Orthorhombic CdCr2P2O10 from first principles

The starting structure is that of CdV2P2O10 (Fdd2), with V replaced by Cr.

VASP relaxed the atoms and the lattice in PBE+U, with PBE PAW potentials (O, P, Cr_pv, Cd), a 520 eV cutoff, Gaussian smearing of 0.05 eV, U = 3.7 eV on Cr d and 4×4×4 k-points along the computed cell's own vectors. r2SCAN was run once at that geometry, with no U, from the same starting spins. Its potential for Cr has the 3p shell in the core. The spins are collinear and spin–orbit coupling is left out, so no moment has an orbital part. An atom's moment is the part within a sphere round it, so the atoms' moments needn't add up to the cell's. In a test, such moments on V to Ni lay typically 0.2 to 0.4 μB from measured ordered moments. In a test, a search of spin orders like the one below ended with antiparallel spins for three in four known antiferromagnets, and with parallel ones for seven in eight ferromagnets.

Computing times, on virtual CPUs of a shared Intel Xeon server
Method | k-points | Work | Runs | Total CPU time
PBE+U (VASP) | 4×4×4 | 1 cell of 30 atoms, relaxed | 5 | 4.9 h
r2SCAN (VASP) | 4×4×4 | 1 cell of 30 atoms, fixed geometry | 1 | 94 min
A total includes any relaxation, mostly from another method's geometry, and further runs for band edges, spin states, other properties or references, whose cells and meshes can differ.

In a metal, r2SCAN tends to overstate moments. The PBE+U formation energy is against the pure elements, each relaxed by the same method but with no U on Cr. It includes the fitted corrections of Wang et al. (2021) that the Materials Project uses: −0.687 eV for each O and −1.999 eV for each Cr. In a test on known compounds, such values lay typically 0.05 eV per atom from measured enthalpies, and over 0.18 in one case of ten. It doesn't show whether the crystal is stable against other compounds.

The crystal is orthorhombic, Fddd (No. 70, origin choice 1), with a = 7.212 Å, b = 11.504 Å, c = 16.086 Å. These and the sites are of the conventional cell, and the computed one has 30 atoms.

Element | Site | Position | Spin moment in PBE+U (μB) | Spin moment in r2SCAN (μB)
O | 32h | 0.2694, 0.1412, 0.0157 | −0.02 | −0.01
O | 32h | 0.3291, 0.0109, 0.1511 | −0.01 | 0.00
O | 16g | 0, 0, 0.0814 | −0.47 | −0.38
P | 16g | 0, 0, 0.2918 | 0.00 | 0.01
Cr | 16c | 0.1250, 0.1250, 0.1250 | 2.55 | 2.38
Cd | 8b | 0, 0, 1/2 | 0.01 | 0.01

Net spin moment of the 30-atom cell: PBE+U gives 8.00 μB, r2SCAN gives 8.00 μB
Formation energy: PBE+U gives −2.277 eV/atom
Volume: PBE+U gives 11.12 Å³ per atom

In PBE+U the state given has antiparallel spins that don't cancel, and no gap or one of under 0.1 eV. Its spins started with sizes of 4 μB on Cr. The crystal was first relaxed from a start with parallel spins, and two other patterns of signs were then tried at that geometry. The first state is the one given. The nearest other had antiparallel spins that cancel, and lay 69 meV per atom of Cr above it. An order that wasn't tried may lie lower. The relaxation kept the symmetry of the atoms and their starting spins. Any distortions of under 0.02 Å were then averaged out. The crystal started in the space group Fdd2 and ended in Fddd.